Relaxed structures: KHSe

In KHSe, a fraction x of the Se atoms was replaced by S. Every composition used one cell of 12 atoms with 4 of these sites, and the atoms and the lattice relaxed.

K2H2SeS (P1), relaxed in r2SCAN (VASP):
12
Lattice="0 6.8296 -0.0122 -6.7866 -0.0004 -0.1695 3.1576 -3.4301 8.7595" pbc="T T T"
H -2.885 0.649 1.94
Se -5.223 5.118 1.878
S -1.936 1.601 1.963
H 0.525 4.077 1.99
K -3.486 3.402 4.092
K -0.304 -0.011 4.177
S -2.052 -1.617 6.306
H -3.004 -0.669 6.268
Se 1.444 1.7 6.386
H 0.402 2.74 6.382
K -0.307 -0.113 8.511
K 3.087 -3.321 8.609

K4H4SeS3 (P1), relaxed in r2SCAN (GPAW):
12
Lattice="0.0742 6.7996 0.0484 -6.549 -0.0768 -0.134 2.9675 -3.3076 8.6422" pbc="T T T"
S -5.067 4.959 1.94
H -2.786 0.65 1.974
S -1.829 1.599 1.978
H 0.526 4.087 2.034
K -0.209 -0.049 4.138
K -3.336 3.413 4.092
H -2.975 -0.629 6.189
S -2.017 -1.575 6.252
H 0.353 2.81 6.282
Se 1.397 1.772 6.35
K -3.603 -3.312 8.386
K -0.402 0.025 8.467

KHS (Cc), relaxed in PBEsol (VASP):
{"group": "Cc", "cell": {"a": 6.555, "b": 6.656, "c": 8.448, "beta": 90.21}, "sites": [["H", "4a", 0.0824, 0.4055, 0.7315], ["K", "4a", 0.4912, 0.4989, 0.4826], ["S", "4a", 0.2292, 0.2618, 0.7325]]}
